Relaxed structures: SiC

One point defect at a time was put into SiC: C vacancy (site 1 of 3); H interstitial. The perfect cell has 48 atoms. Its lattice was held, and the atoms relaxed.

A neutral C vacancy (site 1 of 3) in SiC (P63mc), 48-atom cell, relaxed in PBE (VASP):
{"group": "P3m1", "cell": {"a": 6.19, "c": 15.185}, "sites": [["C", "1a", 0, 0, 0.3746], ["C", "1b", "1/3", "2/3", 0.208], ["C", "1b", "1/3", "2/3", 0.5409], ["C", "1c", "2/3", "1/3", 0.0424], ["C", "1c", "2/3", "1/3", 0.7082], ["C", "3d", 0.1667, 0.3333, 0.7077], ["C", "3d", 0.1669, 0.3338, 0.0412], ["C", "3d", 0.3331, 0.1665, 0.2081], ["C", "3d", 0.3334, 0.1667, 0.5416], ["C", "3d", 0.5001, 0.0002, 0.3743], ["C", "3d", 0.5019, 0.0039, 0.8758], ["Si", "1a", 0, 0, 0.4998], ["Si", "1a", 0, 0, 0.9976], ["Si", "1b", "1/3", "2/3", 0.3329], ["Si", "1b", "1/3", "2/3", 0.6662], ["Si", "1c", "2/3", "1/3", 0.1672], ["Si", "1c", "2/3", "1/3", 0.8328], ["Si", "3d", 0, 0.5, 0.4995], ["Si", "3d", 0.1662, 0.3323, 0.1665], ["Si", "3d", 0.1728, 0.3457, 0.8321], ["Si", "3d", 0.3333, 0.1666, 0.3329], ["Si", "3d", 0.3334, 0.1667, 0.6663], ["Si", "3d", 0.5001, 0.0002, 0.0008]]}

A neutral H interstitial in SiC (P63mc), 48-atom cell, relaxed in PBE (VASP):
49
Lattice="6.1895 0 0 -3.0948 5.3603 0 0 0 15.1853" pbc="T T T"
Si 0.015 0.009 0.019
Si 3.109 0.006 0.016
Si -1.534 2.688 0.021
Si 1.559 2.69 0.017
C 3.102 1.791 0.648
C 0.013 1.795 0.653
C -1.534 4.474 0.652
C 1.56 4.475 0.65
Si 0.003 1.793 2.539
Si 3.087 1.781 2.532
Si -1.539 4.466 2.538
Si 1.551 4.469 2.536
C 1.533 0.884 3.191
C 4.64 0.901 3.158
C 0.008 3.577 3.179
C 3.1 3.568 3.156
Si 4.593 0.947 5.02
Si 3.118 3.503 5.016
Si 1.567 0.904 5.074
Si 0.008 3.578 5.064
C 3.09 0.005 5.715
C -1.531 2.69 5.713
C 1.549 2.674 5.716
C 3.018 5.318 5.722
H 2.167 4.799 6.295
Si 3.144 0.016 7.63
Si -1.51 2.703 7.626
Si 1.585 2.717 7.631
Si 0.076 0.046 7.745
C 1.62 0.937 8.269
C 4.688 0.922 8.259
C 0.036 3.595 8.252
C 3.141 3.602 8.26
Si 1.589 0.918 10.176
Si 4.676 0.916 10.167
Si 0.033 3.593 10.158
Si 3.13 3.593 10.167
C 0.034 1.807 10.782
C 3.132 1.81 10.789
C -1.513 4.488 10.782
C 1.579 4.486 10.778
Si 0.025 1.803 12.679
Si 3.122 1.803 12.684
Si -1.521 4.482 12.679
Si 1.573 4.482 12.676
C 0.025 0.015 13.304
C 3.12 0.015 13.304
C -1.522 2.695 13.308
C 1.572 2.695 13.304
